Ba2YMn3O8 (P4/mmm)

The starting structure is Materials Project mp-1041433.

VASP relaxed the atoms and the lattice in PBE+U, with PBE PAW potentials (O, Mn_pv, Y_sv, Ba_sv_GW), a 520 eV cutoff, Gaussian smearing of 0.05 eV, U = 3.9 eV on Mn d and 6×6×2 k-points along the computed cell's own vectors. r2SCAN was run once at that geometry, with no U, from the same starting spins. The spins are collinear and spin–orbit coupling is left out, so no moment has an orbital part. An atom's moment is the part within a sphere round it, so the atoms' moments needn't add up to the cell's. In a test, such moments on V to Ni lay typically 0.2 to 0.4 μB from measured ordered moments. In a test, a search of spin orders like the one below ended with antiparallel spins for three in four known antiferromagnets, and with parallel ones for seven in eight ferromagnets.

Computing times, on virtual CPUs of a shared Intel Xeon server
Method | k-points | Work | Runs | Total CPU time
PBE+U (VASP) | 6×6×2 | 1 cell of 14 atoms, relaxed | 8 | 5.3 h
r2SCAN (VASP) | 6×6×2 | 1 cell of 14 atoms, fixed geometry | 1 | 30 min
A total includes any relaxation, mostly from another method's geometry, and further runs for band edges, spin states, other properties or references, whose cells and meshes can differ.

In a metal, r2SCAN tends to overstate moments. The PBE+U formation energy is against the pure elements, each relaxed by the same method but with no U on Mn. It includes the fitted corrections of Wang et al. (2021) that the Materials Project uses: −0.687 eV for each O and −1.668 eV for each Mn. In a test on known compounds, such values lay typically 0.05 eV per atom from measured enthalpies, and over 0.18 in one case of ten. It doesn't show whether the crystal is stable against other compounds.

The crystal is tetragonal (P4/mmm). Its 14-atom cell in JSON:
{"lattice_angstrom": [[3.9598, 0.0, 0.0], [0.0, 3.9598, 0.0], [0.0, 0.0, 11.84]], "species": ["O", "O", "O", "O", "O", "O", "O", "O", "Mn", "Mn", "Mn", "Y", "Ba", "Ba"], "fractional": [[0.0, 0.5, 0.0], [0.5, 0.0, 0.0], [0.5, 0.5, 0.1709], [0.5, 0.5, 0.8291], [0.5, 0.0, 0.3817], [0.0, 0.5, 0.3817], [0.5, 0.0, 0.6183], [0.0, 0.5, 0.6183], [0.5, 0.5, 0.0], [0.5, 0.5, 0.3421], [0.5, 0.5, 0.6579], [0.0, 0.0, 0.5], [0.0, 0.0, 0.1628], [0.0, 0.0, 0.8372]]}

Spin moments in μB, in the same order of atoms:
PBE+U: −0.06 −0.06 0.00 0.00 −0.05 −0.05 −0.05 −0.05 3.60 4.13 4.13 0.02 0.00 0.00
r2SCAN: 0.01 0.01 0.07 0.07 0.01 0.01 0.01 0.01 3.37 3.96 3.96 0.02 0.00 0.00

Property | Method and value
Net spin moment of the 14-atom cell | PBE+U gives 12.00 μB, r2SCAN gives 12.00 μB
Formation energy | PBE+U gives −2.713 eV/atom
Volume | PBE+U gives 13.26 Å³ per atom

In PBE+U the state given has parallel spins, and no gap or one of under 0.1 eV. Its spins started with sizes of 5 μB on Mn. The crystal was first relaxed from a start with parallel spins, and two other patterns of signs were then tried at that geometry. The first state is the one given. The nearest other had antiparallel spins that cancel, and lay 22 meV per atom of Mn above it. An order that wasn't tried may lie lower. The relaxation kept the symmetry of the atoms and their starting spins. Any distortions of under 0.02 Å were then averaged out.